Crystal record: WGeO4 (I-4m2)

WGeO4 was derived from SnGeO4 (I-4m2; itself made from SnO2 by substitution) by replacing Sn by W.

Method
VASP relaxed the cell in PBE, with PBE PAW potentials (O, Ge_d, W_sv), a 520 eV cutoff, Gaussian smearing of 0.1 eV. A copy was also relaxed with the machine-learned potential PET-OMAD-S and RPBE (Quantum ESPRESSO).

Computing times, on virtual CPUs of a shared server
Method | k-points | One run
PBE (VASP) | 10×10×10 | not given
RPBE (Quantum ESPRESSO) | 10×10×10 | 98 s on 6 CPUs
revTPSS (VASP) | 10×10×10 | not given
HSE06 (VASP) | 5×5×5 | not given
PET-OMAD-S | n/a | under 1 s on 1 CPU
One run is the wall time to compute the 6-atom cell from scratch, at fixed geometry with those k-points, plus any analysis of its bands, orbitals and charges, which differs between methods.

A machine-learned potential finds that this structure, once disturbed, distorts and gains at least 92 meV per atom. The density of states is a broadened average over interpolated bands, and can be 20% or more from the value at the Fermi level itself.

Properties
Property | PBE | PET-OMAD-S | RPBE
Formation energy (eV/atom) | −1.705 | n/a | n/a
Volume per atom (Å³) | 14.32 | 13.79 | 14.75
Density of states at E_F (states/eV per atom) | 0.11 | n/a | 0.11

It has no band gap in PBE, and the states at the Fermi level are mainly O p and W d.

Stability
At 0 K, PET-OMAD-S finds it unstable against strain.

Structure
The crystal is tetragonal (I-4m2). Its primitive cell in extended XYZ format, in Å:
6
Lattice="0 -3.8598 0 -3.8598 0 0 1.9299 -1.9299 -5.7679" pbc="T T T"
O 0 -3.86 -1.951
O -1.93 -3.86 -0.134
O -1.93 -1.93 -3.817
O -1.93 -3.86 -5.634
Ge -1.93 -3.86 -2.884
W 0 0 0